Relaxed structures: GeCTe4

Hydrostatic pressure was applied to GeCTe4. The atoms and the lattice relaxed at each pressure.

GeCTe4 (C2), at 1 GPa, relaxed in PBE (VASP):
{"group": "C2", "cell": {"a": 12.007, "b": 6.526, "c": 10.679, "beta": 111.91}, "sites": [["C", "4c", 0.1304, 0.5192, 0.0968], ["Ge", "4c", 0.1389, 0.5103, 0.4372], ["Te", "2a", 0, 0.2885, 0], ["Te", "2b", 0, 0.2542, 0.5], ["Te", "4c", 0.0796, 0.7422, 0.2098], ["Te", "4c", 0.1728, 0.6958, 0.9541], ["Te", "4c", 0.2269, 0.7612, 0.6441]]}

GeCTe4 (C2), at 2 GPa, relaxed in PBE (VASP):
{"group": "C2", "cell": {"a": 11.62, "b": 6.316, "c": 9.765, "beta": 107.8}, "sites": [["C", "4c", 0.1356, 0.4993, 0.1127], ["Ge", "4c", 0.1463, 0.5824, 0.4467], ["Te", "2a", 0, 0.2629, 0], ["Te", "2b", 0, 0.2991, 0.5], ["Te", "4c", 0.0639, 0.7758, 0.184], ["Te", "4c", 0.216, 0.5154, 0.938], ["Te", "4c", 0.2272, 0.846, 0.6862]]}

GeCTe4 (C2), at 3 GPa, relaxed in PBE (VASP):
{"group": "C2", "cell": {"a": 11.453, "b": 6.299, "c": 9.629, "beta": 108.08}, "sites": [["C", "4c", 0.1371, 0.503, 0.1126], ["Ge", "4c", 0.1478, 0.5769, 0.4499], ["Te", "2a", 0, 0.2638, 0], ["Te", "2b", 0, 0.2895, 0.5], ["Te", "4c", 0.0644, 0.7781, 0.1869], ["Te", "4c", 0.2161, 0.5157, 0.9331], ["Te", "4c", 0.2222, 0.8497, 0.6868]]}
